Crystal record: Pb3BPO3 (P63/mmc)

This crystal was built from Ba3BPO3 (P63/mmc) by replacing Ba by Pb.

Method
Structure relaxed by PBEsol in our DFT code. Relaxed separately: the machine-learned potential SevenNet-0 and r2SCAN+rVV10 (our DFT code).

Computing times, on virtual CPUs of a shared Intel Xeon (Granite Rapids) server
Method | k-points | One run
PBEsol (our DFT code) | 5×5×2 | 15 s on 1 CPU
r2SCAN+rVV10 (our DFT code) | 5×5×2 | 50 s on 1 CPU
HSE06 (VASP) | 3×3×1 | not given
SevenNet-0 | n/a | under 1 s on 1 CPU
One run is the wall time to compute the 16-atom cell from scratch, at fixed geometry with those k-points, plus any analysis of its bands, orbitals and charges, which differs between methods.

A machine-learned potential finds that this structure, once disturbed, distorts and gains at least 30 meV per atom. The formation energy's elemental references include orthorhombic P.

Structure
The crystal is hexagonal (P63/mmc). Its primitive cell in extended XYZ format, in Å:
16
Lattice="-2.627 4.5501 0 -2.627 -4.5501 0 0 0 11.9112" pbc="T T T"
B -2.627 -1.517 8.933
B -2.627 1.517 2.978
O -3.826 2.209 2.978
O -3.826 -2.209 8.933
O -1.428 -2.209 8.933
O -2.627 0.132 2.978
O -1.428 2.209 2.978
O -2.627 -0.132 8.933
P 0 0 5.956
P 0 0 0
Pb -2.627 1.517 10.889
Pb 0 0 8.933
Pb 0 0 2.978
Pb -2.627 -1.517 4.933
Pb -2.627 -1.517 1.022
Pb -2.627 1.517 6.978

Stability
At 0 K, PBEsol finds no imaginary vibration at the zone centre, though SevenNet-0 finds it unstable, with imaginary vibration at the zone centre (down to 35i cm⁻¹).

Properties
Property | PBEsol | SevenNet-0 | r2SCAN+rVV10
Formation energy (eV/atom) | −1.119 | −1.149 | −1.237
Volume per atom (Å³) | 17.80 | 18.60 | 17.96
Bulk modulus (GPa) | 52 | 59 | 57
Shear modulus (GPa) | 24 | 21 | 26
Debye temperature from elasticity (K) | 217 | 203 | 227

It has no band gap in PBEsol.